Trigonal In2Ga3P4As from first principles

The starting structure is that of GaP (F-43m), with 2/5 of the Ga replaced by In and 1/5 of the P replaced by As in one ordered arrangement.

VASP relaxed the cell in r2SCAN, with PBE PAW potentials (P, Ga_d, As, In_d), a 450 eV cutoff, Gaussian smearing of 0.1 eV. That geometry also served for the hybrid HSE06 (VASP). A copy was also relaxed with PBEsol (VASP) and the machine-learned potential PET-OMAD-S.

Computing times, on virtual CPUs of a shared Intel Xeon server
Method | k-points | One run
r2SCAN (VASP) | 10×10×10 | 2.8 min on 16 CPUs
PBEsol (VASP) | 10×10×10 | 3.9 min on 6 CPUs
rSCAN (VASP) | 10×10×10 | 10 min on 8 CPUs
mBEEF (VASP) | 10×10×10 | 9.8 min on 6 CPUs
r2SCANh (VASP) | 4×4×4 | 27 min on 16 CPUs
HSE06 (VASP) | 5×5×5 | 69 min on 16 CPUs
PET-OMAD-S | n/a | under 1 s on 1 CPU
One run is the wall time to compute the 10-atom cell from scratch, at fixed geometry with those k-points, plus any analysis of its bands, orbitals and charges, which differs between methods. Semilocal runs correct the energies, forces and stresses of r2SCANh (VASP) for a coarse k-mesh, and a single run's time leaves them out.

The formation energy's elemental references include orthorhombic P.

data_In2Ga3P4As
_symmetry_space_group_name_H-M 'R3m'
_symmetry_Int_Tables_number 160
_cell_length_a 4.005
_cell_length_b 4.005
_cell_length_c 49.438
_cell_angle_alpha 90
_cell_angle_beta 90
_cell_angle_gamma 120
loop_
_atom_site_label
_atom_site_fract_x
_atom_site_fract_y
_atom_site_fract_z
P1 0 0 0.0508
P2 0 0 0.4551
P3 0 0 0.8512
P4 0 0 0.2472
Ga1 0 0 0.8033
Ga2 0 0 0.1994
Ga3 0 0 0.5953
As1 0 0 0.6446
In1 0 0 0.9996
In2 0 0 0.4035

Property | Method and value
Band gap (eV) | r2SCAN gives 0.65, HSE06 gives 1.07, PBEsol gives 0.22
Formation energy (eV/atom) | r2SCAN gives −0.403, PBEsol gives −0.266, PET-OMAD-S gives −0.269
Volume per atom (Å³) | r2SCAN gives 22.89, PBEsol gives 22.68, PET-OMAD-S gives 22.70
Bulk modulus (GPa) | PET-OMAD-S gives 69
Harmonic-mean electron mass (m_e) | r2SCAN gives 0.117
Harmonic-mean hole mass (m_e) | r2SCAN gives 0.23

In r2SCAN the gap is direct; the valence edge is mainly As p; the conduction edge is mainly Ga s and P s.

At 0 K, PET-OMAD-S finds no imaginary vibration in a supercell of 40 atoms.